Relaxed structures: CoNi2Cu3

In CoNi2Cu3, every Cu atom was replaced by Fe or Ag. Each began in the structure of CoNi2Cu3, and the atoms and the lattice relaxed within its symmetry.

CoNi2Ag3 (Cm), held on the lattice of CoNi2Cu3, spin-polarized, relaxed in PBEsol (VASP):
{"group": "Cm", "cell": {"a": 6.722, "b": 4.068, "c": 4.809, "beta": 94.03}, "sites": [["Ag", "2a", 0.1679, 0.5, 0.6542], ["Ag", "2a", 0.3307, 0, 0.3354], ["Ag", "2a", 0.3344, 0, 0.8438], ["Co", "2a", 0.4973, 0.5, 0.4951], ["Ni", "2a", 0.0006, 0, 0.0165], ["Ni", "2a", 0.1692, 0.5, 0.1551]]}
